Relaxed structures: Y3Ru2Ni

Films of Y3Ru2Ni were cut with (110) or (101) faces. Each has the bulk's composition, and bare surfaces. Indices refer to the conventional cell of the ordered crystal (P4/mmm). On the cubic axes of the simpler crystal in which Ni and Ru aren't told apart, (110) is of the type {110} and (101) is of the type {310}. The in-plane lattice was held at the bulk's, and all atoms relaxed.

Y3Ru2Ni (P4/mmm), relaxed in r2SCAN+rVV10:
{"group": "P4/mmm", "cell": {"a": 3.394, "c": 9.982}, "sites": [["Ni", "1d", 0.5, 0.5, 0.5], ["Ru", "2h", 0.5, 0.5, 0.1728], ["Y", "1a", 0, 0, 0], ["Y", "2g", 0, 0, 0.3332]]}

The (110) surface of Y3Ru2Ni (P4/mmm), 9.5 Å film, relaxed in r2SCAN:
24
Lattice="10.0258 0 0 0 4.8193 0 0 0 20.1514" pbc="T T F"
Y 3.311 2.41 6.435
Y 6.714 2.41 6.435
Y 0 2.41 6.487
Ru 1.705 0 6.658
Ni 5.013 0 6.712
Ru 8.321 0 6.658
Ni 5.013 2.41 8.68
Ru 1.736 2.41 8.82
Ru 8.29 2.41 8.82
Y 0 0 8.902
Y 3.349 0 8.895
Y 6.677 0 8.895
Y 0 2.41 11.249
Ru 1.736 0 11.332
Ru 8.29 0 11.332
Y 3.349 2.41 11.256
Y 6.677 2.41 11.256
Ni 5.013 0 11.471
Ni 5.013 2.41 13.44
Ru 1.705 2.41 13.494
Ru 8.321 2.41 13.494
Y 0 0 13.665
Y 3.311 0 13.716
Y 6.714 0 13.716

The (110) surface of Y3Ru2Ni (P4/mmm), 9.5 Å film, relaxed in PBEsol:
24
Lattice="9.9181 0 0 0 4.7673 0 0 0 20.1514" pbc="T T F"
Y 0 2.384 6.517
Y 3.274 2.384 6.458
Y 6.644 2.384 6.458
Ru 1.687 0 6.719
Ru 8.231 0 6.719
Ni 4.959 0 6.751
Ni 4.959 2.384 8.669
Ru 1.72 2.384 8.819
Ru 8.198 2.384 8.819
Y 0 0 8.924
Y 3.319 0 8.912
Y 6.599 0 8.912
Y 0 2.384 11.227
Y 3.319 2.384 11.24
Y 6.599 2.384 11.24
Ru 1.72 0 11.332
Ru 8.198 0 11.332
Ni 4.959 0 11.482
Ru 1.687 2.384 13.432
Ni 4.959 2.384 13.4
Ru 8.231 2.384 13.432
Y 0 0 13.634
Y 3.274 0 13.694
Y 6.644 0 13.694

The (110) surface of Y3Ru2Ni (P4/mmm), 9.5 Å film, relaxed in r2SCAN+rVV10:
24
Lattice="9.9806 0 0 0 4.8001 0 0 0 20.1514" pbc="T T F"
Y 3.298 2.4 6.436
Y 6.682 2.4 6.436
Y 0 2.4 6.49
Ru 1.695 0 6.669
Ni 4.99 0 6.721
Ru 8.286 0 6.669
Ni 4.99 2.4 8.686
Ru 1.73 2.4 8.825
Ru 8.251 2.4 8.825
Y 0 0 8.909
Y 3.338 0 8.901
Y 6.643 0 8.901
Y 0 2.4 11.242
Ru 1.73 0 11.326
Ru 8.251 0 11.326
Y 3.338 2.4 11.251
Y 6.643 2.4 11.251
Ni 4.99 0 11.466
Ni 4.99 2.4 13.431
Ru 1.695 2.4 13.483
Ru 8.286 2.4 13.483
Y 0 0 13.661
Y 3.298 0 13.715
Y 6.682 0 13.715

The (101) surface of Y3Ru2Ni (P4/mmm), 9.6 Å film, relaxed in r2SCAN:
18
Lattice="10.5892 0 0 0 3.4077 0 0 0 21.5108" pbc="T T F"
Ru 0.607 1.704 6.563
Y 5.756 0 6.935
Y 9.235 0 7.368
Y 2.022 0 8.082
Ni 4.237 1.704 8.402
Ru 7.077 1.704 8.643
Ru 10.395 1.704 9.392
Y 5.191 0 10.237
Y 8.396 0 10.755
Ni 3.101 1.704 10.755
Y 1.011 0 11.274
Ru 6.397 1.704 12.119
Ru 9.715 1.704 12.868
Ni 1.965 1.704 13.109
Y 4.18 0 13.429
Y 7.556 0 14.143
Y 0.446 0 14.576
Ru 5.595 1.704 14.948

The (101) surface of Y3Ru2Ni (P4/mmm), 9.6 Å film, relaxed in PBEsol:
18
Lattice="10.4753 0 0 0 3.371 0 0 0 21.5108" pbc="T T F"
Ru 0.603 1.686 6.654
Y 5.69 0 6.959
Y 9.114 0 7.392
Y 2.026 0 8.137
Ni 4.203 1.686 8.418
Ru 7.008 1.686 8.664
Ru 10.263 1.686 9.401
Y 5.14 0 10.246
Y 8.305 0 10.755
Ni 3.068 1.686 10.755
Y 0.995 0 11.265
Ru 6.347 1.686 12.109
Ru 9.603 1.686 12.847
Ni 1.933 1.686 13.093
Y 4.11 0 13.374
Y 7.497 0 14.119
Y 0.445 0 14.552
Ru 5.532 1.686 14.857

The (101) surface of Y3Ru2Ni (P4/mmm), 9.6 Å film, relaxed in r2SCAN+rVV10:
18
Lattice="10.542 0 0 0 3.3942 0 0 0 21.5108" pbc="T T F"
Ru 0.615 1.697 6.579
Y 5.728 0 6.93
Y 9.193 0 7.374
Y 2.017 0 8.108
Ni 4.22 1.697 8.4
Ru 7.05 1.697 8.65
Ru 10.348 1.697 9.4
Y 5.169 0 10.23
Y 8.358 0 10.755
Ni 3.087 1.697 10.755
Y 1.005 0 11.281
Ru 6.369 1.697 12.11
Ru 9.667 1.697 12.861
Ni 1.954 1.697 13.11
Y 4.158 0 13.403
Y 7.524 0 14.137
Y 0.447 0 14.581
Ru 5.56 1.697 14.931
